Monoclinic TaMoAs4 from first principles

The starting structure is that of TaAs2 (C2/m), with 1/2 of the Ta replaced by Mo in one ordered arrangement.

Structure relaxed by r2SCAN in the program VASP. Relaxed separately: PBE (Quantum ESPRESSO), the machine-learned potential PET-MAD-S 1.6 and PBEsol (VASP).

Computing times, on virtual CPUs of a shared server
Method | k-points | One run
r2SCAN (VASP) | 12×12×6 | not given
r2SCAN (GPAW) | 12×12×6 | 6.5 min on 8 CPUs
PBE (Quantum ESPRESSO) | 12×12×6 | not given
PBEsol (VASP) | 12×12×6 | not given
MS2 (GPAW) | 12×12×6 | 7 min on 8 CPUs
PET-MAD-S 1.6 | n/a | under 1 s on 1 CPU
One run is the wall time to compute the 6-atom cell from scratch, at fixed geometry with those k-points, plus any analysis of its bands, orbitals and charges, which differs between methods.

The density of states is a broadened average over interpolated bands, and can be 20% or more from the value at the Fermi level itself.

The crystal is monoclinic, Cm (No. 8), with a = 9.220 Å, b = 3.384 Å, c = 7.748 Å, β = 119.3°. Its sites are As 2a (0.142, 0, 0.527), 2a (0.853, 0, 0.465), 2a (0.598, 0, 0.897), 2a (0.406, 0, 0.108); Mo 2a (0.156, 0, 0.199); Ta 2a (0.845, 0, 0.803).

Property | r2SCAN | PBE | PET-MAD-S 1.6 | PBEsol
Formation energy (eV/atom) | −0.380 | −0.333 | −0.399 | −0.390
Volume per atom (Å³) | 17.58 | 17.77 | 17.70 | 17.15
Bulk modulus (GPa) | n/a | n/a | 120 | n/a
Density of states at E_F (states/eV per atom) | 0.46 | 0.48 | n/a | 0.45

It has no band gap in r2SCAN, and the states at the Fermi level are mainly Mo d and Ta d.

At 0 K, PET-MAD-S 1.6 finds no imaginary vibration in a supercell of 48 atoms.